Relaxed structures: NbV

The outermost plane of V on both faces of a (100) film of NbV was replaced by Cr, Ta or W. The film has 10 atoms in its cell. They relaxed, at the in-plane lattice that an earlier step gave it.

A (100) film of NbV, about 8 Å thick, relaxed in PBE (VASP) (doubtful):
10
Lattice="4.2841 0 0 0 4.6326 0 0 0 19.4109" pbc="T T F"
Nb 2.142 0 6.593
V 0 2.316 6.827
V 0 0 8.089
Nb 2.142 2.316 8.085
Nb 2.142 0 9.705
V 0 2.316 9.705
V 0 0 11.322
Nb 2.142 2.316 11.326
V 0 2.316 12.584
Nb 2.142 0 12.818

A (100) film of NbV, about 8 Å thick, with Cr for the outermost V, spin-polarized, relaxed in PBE (VASP) (doubtful):
10
Lattice="4.2841 0 0 0 4.6326 0 0 0 19.2262" pbc="T T F"
Nb 2.142 0 6.501
Cr 0 2.316 6.728
V 0 0 7.984
Nb 2.142 2.316 7.976
Nb 2.142 0 9.613
V 0 2.316 9.613
V 0 0 11.242
Nb 2.142 2.316 11.25
Cr 0 2.316 12.498
Nb 2.142 0 12.725

A (100) film of NbV, about 8 Å thick, with Ta for the outermost V, relaxed in PBE (VASP) (doubtful):
10
Lattice="4.2841 0 0 0 4.6326 0 0 0 19.2262" pbc="T T F"
Nb 2.142 0 6.459
Ta 0 2.316 6.491
V 0 0 7.979
Nb 2.142 2.316 8.015
Nb 2.142 0 9.613
V 0 2.316 9.613
V 0 0 11.247
Nb 2.142 2.316 11.211
Ta 0 2.316 12.736
Nb 2.142 0 12.767

A (100) film of NbV, about 8 Å thick, with W for the outermost V, relaxed in PBE (VASP) (doubtful):
10
Lattice="4.2841 0 0 0 4.6326 0 0 0 19.2262" pbc="T T F"
Nb 2.142 0 6.435
W 0 2.316 6.658
V 0 0 7.951
Nb 2.142 2.316 8.026
Nb 2.142 0 9.613
V 0 2.316 9.613
Nb 2.142 2.316 11.2
V 0 0 11.275
W 0 2.316 12.569
Nb 2.142 0 12.791
